Crystal record: CuSnAs (R-3m)

This crystal was derived from LiSnAs (R-3m) by replacing Li by Cu.

We optimised the atoms and lattice with plane-wave r2SCAN+rVV10 in VASP, keeping the symmetry. For comparison we relaxed it with rev-vdW-DF2 (VASP).

Computing times, on virtual CPUs of a shared AMD EPYC server
Method | k-points | One run
r2SCAN+rVV10 (VASP) | 10×10×10 | 4.1 min on 16 CPUs
rev-vdW-DF2 (VASP) | 10×10×10 | 2.9 min on 6 CPUs
TM (VASP) | 10×10×10 | 7.1 min on 6 CPUs
HSE06 (VASP) | 6×6×6 | 74 min on 16 CPUs
One run is the wall time to compute the 6-atom cell from scratch, at fixed geometry with those k-points, plus any analysis of its bands, orbitals and charges, which differs between methods.

The density of states is a broadened average over interpolated bands, and can be 20% or more from the value at the Fermi level itself.

Formation energy (eV/atom): r2SCAN+rVV10 gives 0.059, rev-vdW-DF2 gives 0.064
Volume per atom (Å³): r2SCAN+rVV10 gives 20.46, rev-vdW-DF2 gives 21.10
Density of states at E_F (states/eV per atom): r2SCAN+rVV10 gives 0.26, rev-vdW-DF2 gives 0.34

It has no band gap in r2SCAN+rVV10.

In r2SCAN+rVV10 it is unstable against its elements.

The crystal is trigonal (R-3m). Its primitive cell in POSCAR format:
CuSnAs
1.0
-4.0153 0 0
2.0077 -3.4774 0
2.0077 1.1591 8.7906
Cu As Sn
2 2 2
Direct
0.3805 0.1902 0.5707
0.6195 0.8098 0.4293
0.1999 0.0999 0.2998
0.8001 0.9001 0.7002
0.7511 0.3755 0.1266
0.2489 0.6245 0.8734